Relaxed structures: Rb2CdO2

Films of Rb2CdO2 with (001) faces were cut to different thicknesses. Each has the bulk's composition, and bare surfaces. The in-plane lattice was held at the bulk's, and all atoms relaxed.

Rb2CdO2 (Pbcn), relaxed in r2SCAN (VASP):
{"group": "Pbcn", "cell": {"a": 10.607, "b": 6.394, "c": 6.294}, "sites": [["Cd", "4c", 0, 0.4646, 0.75], ["O", "8d", 0.0961, 0.3103, 0.0176], ["Rb", "8d", 0.1556, 0.1096, 0.4003]]}

Rb2CdO2 (Pbcn), relaxed in PBEsol (GPAW):
{"group": "Pbcn", "cell": {"a": 10.489, "b": 6.323, "c": 6.265}, "sites": [["Cd", "4c", 0, 0.4622, 0.75], ["O", "8d", 0.0956, 0.3106, 0.0182], ["Rb", "8d", 0.1557, 0.1098, 0.3974]]}

The (001) surface of Rb2CdO2 (Pbcn), 6.3 Å film, relaxed in r2SCAN (VASP):
20
Lattice="10.6062 0 0 0 6.3945 0 0 0 19.0531" pbc="T T F"
Rb 6.471 2.027 6.917
Rb 9.438 5.224 6.917
O 4.641 0.321 8.083
O 0.662 3.519 8.083
Rb 1.733 0.856 8.255
Rb 3.57 4.053 8.255
O 8.35 0.717 8.452
O 7.559 3.914 8.452
Cd 9.407 2.566 8.782
Cd 6.502 5.764 8.782
Cd 4.104 0.631 10.272
Cd 1.199 3.828 10.272
O 3.047 2.48 10.601
O 2.256 5.677 10.601
Rb 7.036 2.341 10.798
Rb 8.874 5.539 10.798
O 9.944 2.876 10.97
O 5.965 6.073 10.97
Rb 1.168 1.171 12.137
Rb 4.135 4.368 12.137

The (001) surface of Rb2CdO2 (Pbcn), 6.3 Å film, relaxed in PBEsol (GPAW):
20
Lattice="10.4887 0 0 0 6.3231 0 0 0 19.0531" pbc="T T F"
Rb 6.402 2.006 6.931
Rb 9.331 5.167 6.931
O 4.588 0.335 8.105
O 0.656 3.497 8.105
Rb 1.732 0.867 8.281
Rb 3.512 4.028 8.281
O 8.25 0.709 8.45
O 7.483 3.871 8.45
Cd 9.319 2.523 8.768
Cd 6.414 5.685 8.768
Cd 4.075 0.638 10.285
Cd 1.17 3.8 10.285
O 3.006 2.452 10.603
O 2.238 5.614 10.603
Rb 6.977 2.295 10.772
Rb 8.756 5.456 10.772
O 9.832 2.826 10.948
O 5.901 5.988 10.948
Rb 1.158 1.156 12.122
Rb 4.086 4.317 12.122

The (001) surface of Rb2CdO2 (Pbcn), 9.4 Å film, relaxed in r2SCAN (VASP):
30
Lattice="10.6062 0 0 0 6.3945 0 0 0 22.194" pbc="T T F"
Rb 8.847 0.742 6.685
Rb 7.062 3.939 6.685
O 6.247 1.496 7.139
O 9.662 4.693 7.139
Cd 5.382 0.088 8.318
Cd 10.527 3.286 8.318
Rb 3.842 3.05 8.566
Rb 1.461 6.247 8.566
O 9.834 1.443 9.246
O 6.076 4.641 9.246
O 3.897 0.478 9.885
O 1.407 3.675 9.885
Rb 7.23 2.295 10.188
Rb 8.679 5.492 10.188
Cd 0 2.382 11.097
Cd 5.303 5.579 11.097
Rb 3.376 2.295 12.006
Rb 1.927 5.492 12.006
O 6.71 0.478 12.309
O 9.2 3.675 12.309
O 0.773 1.443 12.948
O 4.531 4.641 12.948
Rb 6.764 3.05 13.628
Rb 9.145 6.247 13.628
Cd 5.224 0.088 13.876
Cd 0.079 3.286 13.876
O 4.359 1.496 15.055
O 0.944 4.693 15.055
Rb 1.759 0.742 15.509
Rb 3.544 3.939 15.509

The (001) surface of Rb2CdO2 (Pbcn), 9.4 Å film, relaxed in PBEsol (GPAW):
30
Lattice="10.4887 0 0 0 6.3231 0 0 0 22.194" pbc="T T F"
Rb 8.749 0.733 6.719
Rb 6.984 3.895 6.719
O 6.172 1.487 7.163
O 9.561 4.648 7.163
Cd 5.347 0.087 8.339
Cd 10.386 3.248 8.339
Rb 3.796 3.006 8.558
Rb 1.448 6.168 8.558
O 9.733 1.419 9.262
O 6.001 4.58 9.262
O 3.856 0.474 9.883
O 1.388 3.636 9.883
Rb 7.149 2.275 10.218
Rb 8.584 5.436 10.218
Cd 0 2.364 11.097
Cd 5.244 5.526 11.097
Rb 3.339 2.275 11.976
Rb 1.905 5.436 11.976
O 6.632 0.474 12.311
O 9.101 3.636 12.311
O 0.756 1.419 12.932
O 4.488 4.58 12.932
Rb 6.693 3.006 13.636
Rb 9.04 6.168 13.636
Cd 5.141 0.087 13.855
Cd 0.103 3.248 13.855
O 4.317 1.487 15.031
O 0.928 4.648 15.031
Rb 1.739 0.733 15.475
Rb 3.505 3.895 15.475

The (001) surface of Rb2CdO2 (Pbcn), 12.6 Å film, relaxed in r2SCAN (VASP):
40
Lattice="10.6062 0 0 0 6.3945 0 0 0 25.3348" pbc="T T F"
Rb 8.9 1.106 6.727
Rb 7.009 4.303 6.727
O 6.354 1.809 7.216
O 9.555 5.006 7.216
Cd 5.388 0.428 8.365
Cd 10.522 3.625 8.365
Rb 1.457 0.225 8.485
Rb 3.846 3.422 8.485
O 9.9 1.814 9.402
O 6.009 5.011 9.402
O 3.799 0.861 9.768
O 1.504 4.058 9.768
Rb 7.248 2.66 10.117
Rb 8.661 5.857 10.117
Cd 0.201 2.851 11.186
Cd 5.102 6.049 11.186
Rb 3.594 2.692 11.852
Rb 1.709 5.889 11.852
O 6.388 1.148 12.306
O 9.521 4.346 12.306
O 1.085 2.049 13.029
O 4.218 5.246 13.029
Rb 8.898 0.506 13.483
Rb 7.012 3.703 13.483
Cd 5.504 0.346 14.149
Cd 10.405 3.543 14.149
Rb 1.945 0.537 15.218
Rb 3.358 3.735 15.218
O 9.102 2.336 15.567
O 6.807 5.534 15.567
O 4.597 1.384 15.933
O 0.706 4.581 15.933
Rb 6.76 2.972 16.85
Rb 9.149 6.17 16.85
Cd 0.085 2.769 16.969
Cd 5.218 5.966 16.969
O 1.051 1.388 18.118
O 4.252 4.585 18.118
Rb 3.597 2.092 18.608
Rb 1.706 5.289 18.608

The (001) surface of Rb2CdO2 (Pbcn), 12.6 Å film, relaxed in PBEsol (GPAW):
40
Lattice="10.4887 0 0 0 6.3231 0 0 0 25.3348" pbc="T T F"
Rb 8.806 1.089 6.759
Rb 6.928 4.251 6.759
O 6.283 1.792 7.242
O 9.45 4.953 7.242
Cd 5.347 0.424 8.39
Cd 10.386 3.586 8.39
Rb 1.45 0.216 8.505
Rb 3.795 3.378 8.505
O 9.793 1.788 9.421
O 5.94 4.949 9.421
O 3.767 0.853 9.782
O 1.477 4.015 9.782
Rb 7.157 2.623 10.142
Rb 8.576 5.784 10.142
Cd 0.19 2.82 11.192
Cd 5.054 5.982 11.192
Rb 3.553 2.654 11.854
Rb 1.692 5.816 11.854
O 6.309 1.142 12.319
O 9.424 4.304 12.319
O 1.065 2.019 13.016
O 4.179 5.181 13.016
Rb 8.797 0.507 13.481
Rb 6.936 3.669 13.481
Cd 5.435 0.341 14.143
Cd 10.298 3.503 14.143
Rb 1.913 0.539 15.193
Rb 3.331 3.7 15.193
O 9.012 2.308 15.553
O 6.722 5.47 15.553
O 4.548 1.374 15.914
O 0.696 4.536 15.914
Rb 6.694 2.945 16.83
Rb 9.039 6.107 16.83
Cd 0.103 2.737 16.945
Cd 5.142 5.899 16.945
O 1.038 1.37 18.093
O 4.206 4.531 18.093
Rb 3.561 2.072 18.576
Rb 1.683 5.234 18.576
